Relaxed structures from a DFT study of Ga on As's site in As2Se3 (C2/m)

They can include metastable forms and reference structures, such as a clean host or a free molecule. Learned potentials proposed many of the starting structures, and made any amorphous part.

A periodic cell (As39GaSe60), relaxed in r2SCAN+rVV10:
100
Lattice="-13.6814 0 -0.0324 -6.0329 9.333 -9.487 -6.0329 -9.333 -9.487" pbc="T T T"
Se -13.896 0 -18.663
As -16.229 0 -17.701
Se -11.855 -1.864 -16.26
Se -18.698 0 -16.263
Se -11.849 1.869 -16.249
Se -15.45 -1.872 -15.843
Se -22.294 0 -15.849
Se -15.448 1.861 -15.837
As -10.853 -3.726 -14.88
As -17.679 -1.87 -14.911
As -10.847 0.002 -14.888
As -17.678 1.875 -14.908
As -10.844 3.74 -14.871
As -20.943 1.869 -13.665
As -14.107 -3.739 -13.612
As -20.927 -1.877 -13.649
As -14.11 -0.004 -13.596
As -14.108 3.732 -13.615
Se -9.488 -5.587 -12.672
Se -16.336 -3.728 -12.677
Se -16.347 0.001 -12.673
Se -16.336 3.732 -12.678
Se -9.495 5.601 -12.679
Se -9.438 -1.796 -12.623
Se -9.454 1.806 -12.635
Se -19.918 -3.738 -12.27
Se -19.922 3.727 -12.288
Se -13.094 -5.596 -12.24
Se -13.108 -1.866 -12.226
Se -20.043 0.001 -12.199
Se -13.106 1.861 -12.229
Se -13.094 5.596 -12.243
As -8.716 -7.46 -10.811
As -15.557 -5.601 -10.823
As -8.69 -3.727 -10.793
As -15.558 -1.867 -10.822
Ga -8.709 -0.014 -10.82
As -15.553 1.866 -10.823
As -8.701 3.72 -10.808
As -15.556 5.598 -10.828
As -8.72 7.451 -10.811
Se -11.049 -7.459 -9.835
Se -17.894 -5.601 -9.85
Se -11.039 -3.721 -9.838
Se -17.902 -1.868 -9.833
Se -11.049 -0.003 -9.825
Se -17.898 1.878 -9.832
Se -11.045 3.713 -9.845
Se -17.893 5.596 -9.848
Se -11.052 7.455 -9.838
Se -7.863 1.821 -9.257
Se -14.698 -7.464 -9.192
Se -7.842 -5.592 -9.176
Se -14.696 -3.728 -9.193
Se -7.852 -1.823 -9.231
Se -14.698 0.003 -9.188
Se -14.689 3.736 -9.198
Se -7.846 5.594 -9.18
Se -14.696 7.47 -9.194
As -17.034 -7.463 -8.222
As -10.18 -5.585 -8.197
As -17.033 -3.721 -8.221
As -10.185 -1.837 -8.227
As -17.027 0.009 -8.209
As -10.191 1.84 -8.237
As -17.028 3.73 -8.222
As -10.181 5.587 -8.199
As -17.036 7.471 -8.222
Se -12.645 -5.593 -6.791
Se -5.813 -3.733 -6.756
Se -12.637 -1.865 -6.797
Se -12.633 1.867 -6.8
Se -5.803 3.739 -6.756
Se -12.649 5.594 -6.788
Se -5.811 0.006 -6.743
Se -16.255 -1.867 -6.359
Se -16.245 1.871 -6.356
Se -16.256 -5.613 -6.334
Se -9.397 -3.74 -6.333
Se -9.399 -0.001 -6.342
Se -9.395 3.739 -6.342
Se -16.261 5.616 -6.33
As -11.631 -3.723 -5.421
As -4.802 -1.861 -5.381
As -11.633 0.004 -5.425
As -4.791 1.872 -5.378
As -11.626 3.729 -5.422
As -14.909 -3.736 -4.153
As -14.906 3.733 -4.151
As -8.069 -1.87 -4.124
As -14.902 -0.001 -4.14
As -8.067 1.866 -4.123
Se -10.301 -1.862 -3.194
Se -3.456 0.005 -3.185
Se -10.298 1.87 -3.196
Se -13.902 -1.87 -2.775
Se -13.9 1.869 -2.772
Se -7.062 0 -2.749
As -9.52 -0.004 -1.339
Se -11.861 -0.001 -0.359

A periodic cell (As19GaSe30), relaxed in HSE06:
50
Lattice="-0.8078 0 9.4708 6.8407 -9.333 0.0162 6.8407 9.333 0.0162" pbc="T T T"
Se 5.007 -1.827 0.236
Se 5.008 1.827 0.24
Se 5.006 -5.601 0.305
Se 11.821 0 0.32
Se 5.006 5.599 0.305
As 9.563 -3.734 1.327
As 2.731 -1.844 1.29
As 9.547 0 1.311
As 2.733 1.844 1.293
As 9.564 3.733 1.328
Se 7.105 -7.467 2.73
Se 7.075 -3.747 2.719
Se 7.059 -0.002 2.738
Se 7.076 3.743 2.72
Se 7.106 7.463 2.729
Se 3.455 -3.749 3.232
Se 10.269 -1.869 3.214
Se 3.459 -0.002 3.218
Se 10.269 1.863 3.211
Se 3.454 3.743 3.231
As 8.063 -5.605 4.075
As 8.037 -1.879 4.054
As 1.224 -0.002 4.053
As 8.037 1.874 4.053
As 8.064 5.601 4.077
As 4.805 -5.607 5.407
As 4.782 -1.888 5.376
As 11.658 -0.002 5.444
As 4.784 1.884 5.378
As 4.807 5.604 5.407
Se 9.435 -3.724 6.317
Se 2.596 -1.828 6.337
Se 9.441 -0.003 6.33
Se 2.597 1.823 6.339
Se 9.434 3.72 6.316
Se 5.787 -3.728 6.728
Se 5.788 3.724 6.729
Se 5.78 -7.469 6.765
Se 5.615 -0.002 6.795
Se 5.781 7.465 6.763
Ga 3.319 -0.001 8.124
As 3.362 -3.741 8.186
As 10.175 -1.87 8.172
As 10.175 1.865 8.172
As 3.364 3.737 8.187
Se 7.909 -5.62 9.2
Se 7.891 -1.883 9.197
Se 1.058 -0.003 9.22
Se 7.891 1.877 9.199
Se 7.908 5.614 9.199

A periodic cell (As19GaSe30, charge -2), relaxed in HSE06:
50
Lattice="-0.8078 0 9.4708 6.8407 -9.333 0.0162 6.8407 9.333 0.0162" pbc="T T T"
Se 5.073 5.611 0.116
Se 4.971 -5.596 0.233
Se 5.153 -1.946 0.254
Se 11.806 -0.009 0.326
Se 5.178 2.04 0.371
As 2.829 -1.883 1.069
As 9.236 -3.63 1.31
As 2.887 1.864 1.358
As 9.601 3.609 1.41
As 9.56 0.193 1.488
Se 7.121 -3.561 2.576
Se 6.951 0.114 2.63
Se 6.996 3.869 2.67
Se 7.206 7.441 2.759
Se 7.257 -7.601 2.897
Se 10.314 1.918 3.021
Se 3.544 -3.771 3.173
Se 3.66 -0.008 3.194
Se 10.16 -1.723 3.347
Se 3.588 3.681 3.344
As 7.871 -1.748 3.984
As 1.423 -0.102 4.139
As 8.168 5.641 4.105
As 7.126 1.992 4.19
As 8.284 -6.014 4.519
As 4.693 2.015 4.964
As 4.734 -1.93 5.301
As 4.74 5.693 5.308
As 4.719 -5.654 5.396
As 11.457 0.031 5.411
Se 2.55 -1.936 6.145
Se 9.38 -3.692 6.296
Se 2.084 1.88 6.271
Se 9.259 0.048 6.364
Se 9.33 3.719 6.363
Se 5.677 3.796 6.534
Se 5.769 -3.847 6.616
Se 5.72 7.565 6.649
Se 5.503 -0.002 6.7
Se 5.603 -7.51 6.805
As 3.28 -3.881 8.061
As 10.081 1.769 8.14
As 3.294 3.916 8.082
As 10.145 -1.885 8.268
Ga 3.863 0.07 8.483
Se 1.464 0.108 9.002
Se 7.899 5.74 9.049
Se 7.818 -1.967 9.128
Se 7.807 1.864 9.242
Se 7.872 -5.561 9.31

A periodic cell (As19GaSe30), relaxed in DD-RSH-CAM:
50
Lattice="-0.8078 0 9.4708 6.8407 -9.333 0.0162 6.8407 9.333 0.0162" pbc="T T T"
Se 5.016 -1.834 0.241
Se 5.017 1.833 0.244
Se 5.012 -5.605 0.302
Se 11.826 0 0.318
Se 5.013 5.602 0.302
As 9.559 -3.733 1.329
As 2.728 -1.847 1.295
As 9.542 0 1.314
As 2.73 1.847 1.298
As 9.56 3.732 1.329
Se 7.109 -7.466 2.731
Se 7.079 -3.747 2.717
Se 7.064 -0.002 2.738
Se 7.08 3.743 2.718
Se 7.11 7.462 2.731
Se 3.463 -3.749 3.237
Se 10.277 -1.869 3.22
Se 3.468 -0.002 3.225
Se 10.277 1.864 3.218
Se 3.461 3.743 3.236
As 8.064 -5.604 4.087
As 8.039 -1.88 4.064
As 1.226 -0.002 4.065
As 8.038 1.875 4.063
As 8.065 5.6 4.088
As 4.802 -5.607 5.396
As 4.778 -1.889 5.362
As 11.656 -0.002 5.433
As 4.779 1.885 5.364
As 4.804 5.604 5.396
Se 9.427 -3.724 6.312
Se 2.586 -1.835 6.329
Se 9.435 -0.003 6.323
Se 2.587 1.83 6.331
Se 9.426 3.72 6.311
Se 5.781 -3.727 6.729
Se 5.783 3.723 6.729
Se 5.775 -7.468 6.765
Se 5.619 -0.002 6.786
Se 5.777 7.464 6.764
Ga 3.325 -0.001 8.122
As 3.367 -3.742 8.183
As 10.179 -1.869 8.17
As 10.18 1.863 8.17
As 3.369 3.738 8.184
Se 7.903 -5.619 9.202
Se 7.885 -1.882 9.2
Se 1.05 -0.003 9.226
Se 7.884 1.876 9.202
Se 7.902 5.614 9.201

A periodic cell (As19GaSe30, charge -2), relaxed in DD-RSH-CAM:
50
Lattice="-0.8078 0 9.4708 6.8407 -9.333 0.0162 6.8407 9.333 0.0162" pbc="T T T"
Se 5.016 5.62 0.148
Se 4.989 -5.604 0.222
Se 5.149 -1.929 0.234
Se 11.823 -0.011 0.298
Se 5.163 2.042 0.324
As 2.802 -1.889 1.117
As 9.296 -3.644 1.294
As 2.849 1.896 1.354
As 9.576 3.592 1.425
As 9.552 0.176 1.488
Se 7.11 -3.595 2.591
Se 6.97 0.11 2.629
Se 7.017 3.833 2.678
Se 7.225 7.455 2.763
Se 7.281 -7.563 2.885
Se 10.347 1.901 3.023
Se 3.561 -3.757 3.195
Se 3.677 -0.001 3.207
Se 10.179 -1.755 3.299
Se 3.593 3.705 3.306
As 7.877 -1.798 3.972
As 8.18 5.656 4.141
As 1.442 -0.061 4.16
As 7.207 1.958 4.21
As 8.319 -5.95 4.512
As 4.744 1.965 4.995
As 4.705 -1.928 5.266
As 4.739 5.675 5.309
As 4.703 -5.645 5.377
As 11.442 0.021 5.399
Se 2.519 -1.911 6.152
Se 9.366 -3.694 6.277
Se 2.114 1.892 6.284
Se 9.321 3.72 6.348
Se 9.247 0.034 6.37
Se 5.745 -3.823 6.616
Se 5.683 3.784 6.568
Se 5.505 0.03 6.687
Se 5.699 7.553 6.665
Se 5.613 -7.509 6.774
As 3.292 -3.857 8.084
As 3.289 3.866 8.072
As 10.126 -1.859 8.244
As 10.106 1.796 8.151
Ga 3.79 0.076 8.442
Se 1.402 0.088 9.038
Se 7.81 -1.95 9.142
Se 7.886 5.732 9.095
Se 7.807 1.881 9.239
Se 7.853 -5.59 9.305
